Crystal record: TiZn2Sn (P4/mmm)

This crystal was derived from TiAu2Sn (P4/mmm) by replacing Au by Zn.

Structure relaxed by r2SCAN in our DFT code. Relaxed separately: the hybrid HSE06 (our DFT code).

Computing times, on virtual CPUs of a shared AMD EPYC server
Method | k-points | One run
r2SCAN (our DFT code) | 9×9×9 | 24 s on 1 CPU
r2SCAN-L (VASP) | 9×9×9 | not given
LAK (VASP) | 9×9×9 | not given
HSE06 (our DFT code) | 7×7×7 | 26 s on 2 CPUs
One run is the wall time to compute the 4-atom cell from scratch, at fixed geometry with those k-points, plus any analysis of its bands, orbitals and charges, which differs between methods.

The plasma energy is the unscreened one, from the bands' slopes on the Fermi surface, which was sampled on a fine grid of its own, and not on the k-mesh. It is not the plasmon's energy, which is shifted by transitions between bands. Among metals that have been measured, Drude fits to optical data mostly come within 10% of such values for simple and noble metals. They are up to about 40% lower for transition metals and their compounds, and lower still for strongly correlated ones. The mean over directions is a root mean square. The resistivity is only the part that phonons cause in a perfect, ordered crystal, by the Boltzmann equation with harmonic phonons and no thermal expansion. In tests, half of 74 compounds measured 1.1 to 2 times r2SCAN's value, or 1.2 to 2.1 times PBEsol's, in part from their defects. A quarter measured more, carbides often several times as much, and a few about a third less than was computed. The mean over directions is the inverse of the mean conductivity, and is near a polycrystal's value. HSE06 tends to make a metal's bands too wide and its moments too large, so a GGA is often nearer to measurement.

The crystal is tetragonal (P4/mmm). Its primitive cell in POSCAR format:
TiZn2Sn
1.0
4.0239 0 0
0 4.0239 0
0 0 4.0886
Ti Sn Zn
1 1 2
Direct
0 0 0
0.5 0.5 0
0 0.5 0.5
0.5 0 0.5

Formation energy (eV/atom): r2SCAN gives −0.210, HSE06 gives −0.211
Volume per atom (Å³): r2SCAN gives 16.55, HSE06 gives 16.74
Resistivity from phonons at 300 K (mean over directions), in μΩ cm: r2SCAN gives 9.8
Drude plasma energy (mean over directions), in eV: r2SCAN gives 4.82

It has no band gap in r2SCAN, and the states at the Fermi level are mainly Ti d. It has none in HSE06 either.

At 0 K, r2SCAN finds no imaginary vibration in a supercell of 108 atoms.